Relaxed structures: Sr2Mg2AgAu3Zn2

In Sr2Mg2AgAu3Zn2, every Sr atom was replaced by Ca or Ba. Each began in the structure of Sr2Mg2AgAu3Zn2, and the atoms and the lattice relaxed within its symmetry.

Sr2Mg2AgAu3Zn2 (C2), relaxed in r2SCAN (VASP):
{"group": "C2", "cell": {"a": 6.03, "b": 12.313, "c": 6.044, "beta": 93.92}, "sites": [["Ag", "2b", 0, 0.003, 0.5], ["Au", "2a", 0, 0.5066, 0], ["Au", "4c", 0.2485, 0.8484, 0.2509], ["Mg", "2a", 0, 0.9968, 0], ["Mg", "2b", 0, 0.4966, 0.5], ["Sr", "4c", 0.249, 0.2532, 0.2503], ["Zn", "4c", 0.2483, 0.6378, 0.2491]]}

Ca2Mg2AgAu3Zn2 (C2), relaxed in r2SCAN (VASP):
{"group": "C2", "cell": {"a": 5.778, "b": 12.516, "c": 5.794, "beta": 94.06}, "sites": [["Ag", "2b", 0, 0.0018, 0.5], ["Au", "2a", 0, 0.5053, 0], ["Au", "4c", 0.2491, 0.8442, 0.25], ["Ca", "4c", 0.2494, 0.2548, 0.2514], ["Mg", "2a", 0, 0.9965, 0], ["Mg", "2b", 0, 0.4963, 0.5], ["Zn", "4c", 0.2483, 0.642, 0.2493]]}

Ca2Mg2AgAu3Zn2 (C2), relaxed in PBEsol (VASP):
{"group": "C2", "cell": {"a": 5.745, "b": 12.443, "c": 5.752, "beta": 96.2}, "sites": [["Ag", "2b", 0, 0.9989, 0.5], ["Au", "2a", 0, 0.4968, 0], ["Au", "4c", 0.2437, 0.8437, 0.2479], ["Ca", "4c", 0.2449, 0.2576, 0.2536], ["Mg", "2a", 0, 0.0014, 0], ["Mg", "2b", 0, 0.4982, 0.5], ["Zn", "4c", 0.2423, 0.6418, 0.246]]}

Ba2Mg2AgAu3Zn2 (C2), relaxed in PBEsol (VASP):
{"group": "C2", "cell": {"a": 6.1, "b": 12.403, "c": 6.101, "beta": 93.9}, "sites": [["Ag", "2b", 0, 0.0027, 0.5], ["Au", "2a", 0, 0.5057, 0], ["Au", "4c", 0.2482, 0.8513, 0.2506], ["Ba", "4c", 0.2482, 0.2528, 0.2506], ["Mg", "2a", 0, 0.9975, 0], ["Mg", "2b", 0, 0.4972, 0.5], ["Zn", "4c", 0.2476, 0.6353, 0.2487]]}

Ca2Mg2AgAu3Zn2 (C2), held on the lattice of Sr2Mg2AgAu3Zn2, relaxed in r2SCAN (VASP):
{"group": "C2", "cell": {"a": 6.03, "b": 12.309, "c": 6.044, "beta": 93.88}, "sites": [["Ag", "2a", 0, 0.5024, 0], ["Au", "2b", 0, 0.0042, 0.5], ["Au", "4c", 0.2479, 0.3458, 0.7508], ["Ca", "4c", 0.2484, 0.7571, 0.7518], ["Mg", "2a", 0, 0.9951, 0], ["Mg", "2b", 0, 0.4953, 0.5], ["Zn", "4c", 0.246, 0.1396, 0.7463]]}

Ca2Mg2AgAu3Zn2 (C2), held on the lattice of Sr2Mg2AgAu3Zn2, relaxed in PBEsol (VASP):
{"group": "C2", "cell": {"a": 5.953, "b": 12.302, "c": 5.965, "beta": 94.28}, "sites": [["Ag", "2a", 0, 0.5004, 0], ["Au", "2b", 0, 0.0009, 0.5], ["Au", "4c", 0.2478, 0.3452, 0.7501], ["Ca", "4c", 0.248, 0.7587, 0.7521], ["Mg", "2a", 0, 0.9959, 0], ["Mg", "2b", 0, 0.4967, 0.5], ["Zn", "4c", 0.2451, 0.14, 0.7466]]}
